Computed properties of In3Cu5O4 (Cm)

The starting structure is that of Cu2O (Pn-3m), with 3/8 of the Cu replaced by In in one ordered arrangement.

How was it computed?
The DFT code relaxed the cell in PBEsol, with the DFT code's soft PAW datasets, plane waves to 420 eV, Gaussian smearing of 0.1 eV. A copy was also relaxed with the machine-learned potential MACE-MPA-0.

Computing times, on virtual CPUs of a shared Intel Xeon (Granite Rapids) server
Method | k-points | One run
PBEsol | 7×7×3 | 4.7 min on 1 CPU
r2SCAN | 7×7×3 | 2.1 min on 1 CPU
HSE06+D3(BJ)-ATM | 4×4×2 | 4.4 min on 2 CPUs
MACE-MPA-0 | n/a | under 1 s on 1 CPU
One run is the wall time to compute the 12-atom cell from scratch, at fixed geometry with those k-points, plus any analysis of its bands, orbitals and charges, which differs between methods.

A machine-learned potential finds that this structure, once disturbed, distorts and gains at least 32 meV per atom. The density of states is a broadened average over interpolated bands, and can be 20% or more from the value at the Fermi level itself. The orbitals' densities at the program's own Fermi level add up to more than the PBEsol density of states. Two such values in three are over 10% too low, and some by half.

What does the calculation predict?
Method | Formation energy (eV/atom) | Volume per atom (Å³) | Density of states within 0.4 eV of E_F (states/eV per atom)
PBEsol | −0.435 | 15.49 | 0.20
MACE-MPA-0 | −0.546 | 16.38 | n/a

It has no band gap in PBEsol.

What is known of its stability?
At 0 K, MACE-MPA-0 finds it unstable, with imaginary vibration at the zone centre (down to 82i cm⁻¹).

Where are the atoms?
{"space_group": "Cm (No. 8)", "abc_angstrom": [5.898, 6.163, 10.232], "angles": [90, 90.84, 90], "sites": [["O", "2a", 0.4885, 0, 0.7123], ["O", "2a", 0.0023, 0, 0.9068], ["O", "2a", 0.4847, 0, 0.3067], ["O", "2a", 0.9897, 0, 0.5163], ["Cu", "4b", 0.4842, 0.2435, 0.6089], ["Cu", "2a", 0.7753, 0, 0.7912], ["Cu", "2a", 0.7295, 0, 0.4166], ["Cu", "2a", 0.2456, 0, 0.417], ["In", "2a", 0.3514, 0, 0.9121], ["In", "4b", 0.4823, 0.264, 0.1516]]}